Relaxed structures: Mo4TeS7

In Mo4TeS7, every Mo atom was replaced by Sn, Ta or W. Each began in the structure of Mo4TeS7, and the atoms and the lattice relaxed within its symmetry.

Sn4TeS7 (R3m), unstable to distortion according to a learned potential, relaxed in r2SCAN+rVV10 (VASP):
{"group": "R3m", "cell": {"a": 7.287, "c": 18.567}, "sites": [["S", "3a", 0, 0, 0.4211], ["S", "9b", 0.0007, 0.5003, 0.4208], ["S", "9b", 0.0016, 0.5008, 0.2487], ["Sn", "3a", 0, 0, 0.9968], ["Sn", "9b", 0.1685, 0.337, 0.3364], ["Te", "3a", 0, 0, 0.2312]]}

Sn4TeS7 (R3m), unstable to distortion according to a learned potential, relaxed in rev-vdW-DF2 (VASP):
{"group": "R3m", "cell": {"a": 7.391, "c": 17.681}, "sites": [["S", "3a", 0, 0, 0.4276], ["S", "9b", 0.0031, 0.5016, 0.243], ["S", "9b", 0.1673, 0.3347, 0.7597], ["Sn", "3a", 0, 0, 0.993], ["Sn", "9b", 0.1686, 0.3372, 0.3374], ["Te", "3a", 0, 0, 0.2257]]}

Ta4TeS7 (R3m), relaxed in rev-vdW-DF2 (VASP):
{"group": "R3m", "cell": {"a": 6.701, "c": 19.013}, "sites": [["S", "3a", 0, 0, 0.4142], ["S", "9b", 0, 0.5, 0.2532], ["S", "9b", 0.1671, 0.3343, 0.751], ["Ta", "3a", 0, 0, 0.0015], ["Ta", "9b", 0.1697, 0.3395, 0.3358], ["Te", "3a", 0, 0, 0.2313]]}

W4TeS7 (R3m), relaxed in rev-vdW-DF2 (VASP):
{"group": "R3m", "cell": {"a": 6.416, "c": 19.395}, "sites": [["S", "3a", 0, 0, 0.4139], ["S", "9b", 0.0002, 0.5001, 0.4161], ["S", "9b", 0.1668, 0.3337, 0.5878], ["Te", "3a", 0, 0, 0.2338], ["W", "3a", 0, 0, 0.0019], ["W", "9b", 0.1688, 0.3375, 0.3352]]}

Sn4TeS7 (R3m), held on the lattice of Mo4TeS7, relaxed in r2SCAN+rVV10 (VASP):
{"group": "R3m", "cell": {"a": 6.426, "c": 19.35}, "sites": [["S", "3a", 0, 0, 0.4899], ["S", "9b", 0.0041, 0.5021, 0.7728], ["S", "9b", 0.1718, 0.3436, 0.9089], ["Sn", "3a", 0, 0, 0.9902], ["Sn", "9b", 0.1771, 0.3542, 0.3341], ["Te", "3a", 0, 0, 0.8056]]}

Sn4TeS7 (R3m), held on the lattice of Mo4TeS7, relaxed in rev-vdW-DF2 (VASP):
{"group": "R3m", "cell": {"a": 6.412, "c": 19.192}, "sites": [["S", "3a", 0, 0, 0.5046], ["S", "9b", 0.0095, 0.5047, 0.4284], ["S", "9b", 0.1714, 0.3428, 0.5583], ["Sn", "3a", 0, 0, 0.0088], ["Sn", "9b", 0.0157, 0.5078, 0.9996], ["Te", "3a", 0, 0, 0.1946]]}
